Relaxed structures: OsGa2

Films of OsGa2 with (001) faces were cut to different thicknesses. Each has the bulk's composition, and bare surfaces. The in-plane lattice was held at the bulk's, and all atoms relaxed.

The (001) surface of OsGa2 (Fddd), 4.3 Å film, relaxed in r2SCAN:
6
Lattice="4.7174 0 0 -2.3587 4.1285 0 0 0 15.1737" pbc="T T F"
Ga 2.344 1.386 6.418
Ga 0.014 2.743 6.418
Os 0 0 6.573
Os 1.179 2.064 8.601
Ga 3.552 0.678 8.756
Ga -1.194 3.45 8.756

The (001) surface of OsGa2 (Fddd), 4.3 Å film, relaxed in PBEsol:
6
Lattice="4.7133 0 0 -2.3566 4.1043 0 0 0 15.1737" pbc="T T F"
Ga 2.348 1.373 6.411
Ga 0.008 2.732 6.411
Os 0 0 6.586
Os 1.178 2.052 8.587
Ga 3.543 0.68 8.763
Ga -1.187 3.425 8.763

The (001) surface of OsGa2 (Fddd), 6.5 Å film, relaxed in r2SCAN:
9
Lattice="4.7174 0 0 -2.3587 4.1285 0 0 0 17.3475" pbc="T T F"
Ga 2.334 1.382 6.395
Ga 0.025 2.746 6.395
Os 0 0 6.578
Ga 3.538 0.709 8.674
Os 1.179 2.064 8.674
Ga -1.179 3.419 8.674
Os 2.359 0 10.769
Ga 0.025 1.382 10.953
Ga 2.334 2.746 10.953

The (001) surface of OsGa2 (Fddd), 6.5 Å film, relaxed in PBEsol:
9
Lattice="4.7133 0 0 -2.3566 4.1043 0 0 0 17.3475" pbc="T T F"
Ga 2.329 1.373 6.385
Ga 0.028 2.731 6.385
Os 0 0 6.588
Ga 3.535 0.707 8.674
Os 1.178 2.052 8.674
Ga -1.178 3.397 8.674
Os 2.357 0 10.76
Ga 0.028 1.373 10.962
Ga 2.329 2.731 10.962

The (001) surface of OsGa2 (Fddd), 8.7 Å film, relaxed in r2SCAN:
12
Lattice="4.7174 0 0 -2.3587 4.1285 0 0 0 19.5212" pbc="T T F"
Ga 2.34 1.396 6.386
Ga 0.019 2.733 6.386
Os 0 0 6.597
Ga 3.512 0.702 8.663
Os 1.179 2.064 8.681
Ga -1.154 3.426 8.663
Os 2.359 0 10.84
Ga 0.026 1.362 10.859
Ga 2.333 2.766 10.859
Os -1.179 2.064 12.924
Ga 1.198 0.668 13.135
Ga 1.16 3.46 13.135

The (001) surface of OsGa2 (Fddd), 8.7 Å film, relaxed in PBEsol:
12
Lattice="4.7133 0 0 -2.3566 4.1043 0 0 0 19.5212" pbc="T T F"
Ga 2.341 1.378 6.382
Ga 0.016 2.726 6.382
Os 0 0 6.606
Ga 3.508 0.699 8.665
Os 1.178 2.052 8.679
Ga -1.151 3.406 8.665
Os 2.357 0 10.843
Ga 0.027 1.354 10.856
Ga 2.329 2.751 10.856
Os -1.178 2.052 12.915
Ga 1.194 0.674 13.139
Ga 1.162 3.431 13.139

The (001) surface of OsGa2 (Fddd), 10.9 Å film, relaxed in r2SCAN:
15
Lattice="4.7174 0 0 -2.3587 4.1285 0 0 0 21.6949" pbc="T T F"
Ga 2.32 1.4 6.37
Ga 0.039 2.729 6.37
Os 0 0 6.583
Ga 3.511 0.699 8.647
Ga -1.152 3.429 8.647
Os 1.179 2.064 8.699
Os 2.359 0 10.847
Ga 0 1.372 10.847
Ga 2.359 2.757 10.847
Ga 1.206 0.699 13.048
Os -1.179 2.064 12.996
Ga 1.152 3.429 13.048
Os 0 0 15.112
Ga 2.398 1.4 15.325
Ga -0.039 2.729 15.325

The (001) surface of OsGa2 (Fddd), 10.9 Å film, relaxed in PBEsol:
15
Lattice="4.7133 0 0 -2.3566 4.1043 0 0 0 21.6949" pbc="T T F"
Ga 2.321 1.388 6.369
Ga 0.035 2.717 6.369
Os 0 0 6.593
Ga 3.507 0.695 8.649
Ga -1.15 3.409 8.649
Os 1.178 2.052 8.701
Os 2.357 0 10.847
Ga 0 1.363 10.847
Ga 2.357 2.741 10.847
Ga 1.206 0.695 13.045
Os -1.178 2.052 12.994
Ga 1.15 3.409 13.045
Os 0 0 15.102
Ga 2.392 1.388 15.325
Ga -0.035 2.717 15.325
